Orthorhombic FeCo3 from first principles

FeCo3 was built from MoIr3 (P63/mmc) by replacing Mo by Fe, then replacing Ir by Co.

Structure relaxed by PBEsol in the program VASP. Relaxed separately: the machine-learned potential PET-OMat-S.

Computing times, on virtual CPUs of a shared Intel Xeon server
Method | k-points | One run
PBEsol (VASP) | 7×6×3 | not given
PET-OMat-S | n/a | under 1 s on 1 CPU
PBEsol+DMFT (w2dynamics) | 10×8×4 | 24 min on 16 CPUs
One run is the wall time to compute the 16-atom cell from scratch, at fixed geometry with those k-points, plus any analysis of its bands, orbitals and charges, which differs between methods. DMFT's k-points and times are for primitive cells, which can have fewer atoms, and one run covers its bands and all the iterations of its loop.

The relaxed crystal lies within 0.1 Å of the higher symmetry P63/mmc. In a test of crystals so near a higher symmetry, about one in twenty had stopped over 1 meV per atom short of its minimum. The density of states is a broadened average over interpolated bands, and can be 20% or more from the value at the Fermi level itself. The spins were started antiparallel, and another order may lie lower. A review of the runs doubts the formation energy, density of states, spin moment per atom and volume per atom from PBEsol (VASP), as the run may have ended in a false, metastable or unconverged electronic or spin state.

The crystal is orthorhombic (Pmmn). Its primitive cell in fractional coordinates:
a, b, c = 3.947, 4.884, 8.512 Å; α, β, γ = 90°, 90°, 90°
Fe 0.75 0 0.3323
Fe 0.25 0.5 0.1677
Fe 0.75 0.5 0.8325
Fe 0.25 0 0.6675
Co 0.75 0.5 0.3333
Co 0.25 0 0.1667
Co 0.25 0.7498 0.4208
Co 0.75 0.7502 0.0792
Co 0.75 0.2498 0.0792
Co 0.25 0.2502 0.4208
Co 0.75 0 0.8326
Co 0.25 0.5 0.6674
Co 0.25 0.25 0.9148
Co 0.75 0.25 0.5852
Co 0.75 0.75 0.5852
Co 0.25 0.75 0.9148

At 0 K, PET-OMat-S finds no imaginary vibration in a supercell of 64 atoms. In PBEsol it is unstable against its elements.

Formation energy (eV/atom): PBEsol gives 0.076, PET-OMat-S gives 0.024
Spin moment per atom (μB): PBEsol gives 0.96
Volume per atom (Å³): PBEsol gives 10.26, PET-OMat-S gives 11.01
Bulk modulus (GPa): PET-OMat-S gives 142
Density of states within 0.4 eV of E_F (states/eV per atom): PBEsol gives 1.58

It has no band gap in PBEsol, and the states at the Fermi level are mainly Co d and Fe d. Dynamical mean-field theory (PBEsol+DMFT in w2dynamics; U = 7.3 eV and J = 0.88 eV on Co d; U = 6.6 eV and J = 0.82 eV on Fe d) describes the paramagnet at 600 K. Such results depend on U and J. The paramagnet is a metal whose quasiparticles are damped, so its mass enhancement is rough. It has a mass enhancement of 2.2 and unscreened d moments of up to 1.5 μB.

A sample of this composition has been made, with a cell that fits Im-3m (Buschow et al., 1983).